Orthorhombic Ni2SbAsO6 from first principles

The starting structure is that of Mg2BiPO6 (Cmcm), with Mg replaced by Ni, P replaced by As, and Bi replaced by Sb.

VASP relaxed the atoms and the lattice in PBE+U, with PBE PAW potentials (O, Ni_pv, As, Sb), a 520 eV cutoff, Gaussian smearing of 0.05 eV, U = 6.2 eV on Ni d and 4×4×4 k-points along the computed cell's own vectors. r2SCAN was run once at that geometry, with no U, from the same starting spins. The spins are collinear and spin–orbit coupling is left out, so no moment has an orbital part. An atom's moment is the part within a sphere round it, so the atoms' moments needn't add up to the cell's. In a test, such moments on V to Ni lay typically 0.2 to 0.4 μB from measured ordered moments. In a test, a search of spin orders like the one below ended with antiparallel spins for three in four known antiferromagnets, and with parallel ones for seven in eight ferromagnets.

Computing times, on virtual CPUs of a shared server
Method | k-points | Work | Runs | Total CPU time
PBE+U (VASP) | 4×4×4 | 1 cell of 20 atoms, relaxed | 6 | 2.5 h
r2SCAN (VASP) | 4×4×4 | 1 cell of 20 atoms, fixed geometry | 1 | 48 min
A total includes any relaxation, mostly from another method's geometry, and further runs for band edges, spin states, other properties or references, whose cells and meshes can differ.

The PBE+U formation energy is against the pure elements, each relaxed by the same method but with no U on Ni. It includes the fitted corrections of Wang et al. (2021) that the Materials Project uses: −0.687 eV for each O and −2.541 eV for each Ni. In a test on known compounds, such values lay typically 0.05 eV per atom from measured enthalpies, and over 0.18 in one case of ten. It doesn't show whether the crystal is stable against other compounds.

The crystal is orthorhombic (Cmcm). Its 20-atom cell in fractional coordinates:
a, b, c = 7.345, 7.345, 5.362 Å; α, β, γ = 90°, 90°, 114.86°
O 0.6622 0.6622 0
O 0.8834 0.1166 0.4949
O 0.0899 0.543 0.25
O 0.9101 0.457 0.75
O 0.6622 0.6622 0.5
O 0.457 0.9101 0.25
O 0.3378 0.3378 0
O 0.3378 0.3378 0.5
O 0.1166 0.8834 0.9949
O 0.543 0.0899 0.75
O 0.8834 0.1166 0.0051
O 0.1166 0.8834 0.5051
Ni 0.1032 0.2798 0.25
Ni 0.7202 0.8968 0.25
Ni 0.8968 0.7202 0.75
Ni 0.2798 0.1032 0.75
As 0.2037 0.7963 0.25
As 0.7963 0.2037 0.75
Sb 0.4132 0.5868 0.75
Sb 0.5868 0.4132 0.25

Spin moments in μB, in the same order of atoms:
PBE+U: 0.00 0.00 0.02 0.02 0.00 −0.02 0.00 0.00 0.00 −0.02 0.00 0.00 1.80 −1.80 1.80 −1.80 0.00 0.00 0.00 0.00
r2SCAN: 0.00 0.00 0.03 0.03 0.00 −0.03 0.00 0.00 0.00 −0.03 0.00 0.00 1.68 −1.68 1.68 −1.68 0.00 0.00 0.00 0.00

Property | Method and value
Net spin moment of the 20-atom cell | PBE+U gives 0.00 μB, r2SCAN gives 0.00 μB
Formation energy | PBE+U gives −1.529 eV/atom
Volume | PBE+U gives 13.12 Å³ per atom

In PBE+U the state given has antiparallel spins that cancel, and a gap at the computed k-points. Its spins started with sizes of 3 μB on Ni. The crystal was first relaxed from a start with parallel spins, and two other patterns of signs were then tried at that geometry. The lower lay 7 meV per atom of Ni below the first state, so it was relaxed in its turn and is the one given. The first had parallel spins, with a net moment of 8.00 μB for this cell. So small a difference leaves the true order open. The relaxation kept the symmetry of the atoms and their starting spins. Any distortions of under 0.02 Å were then averaged out.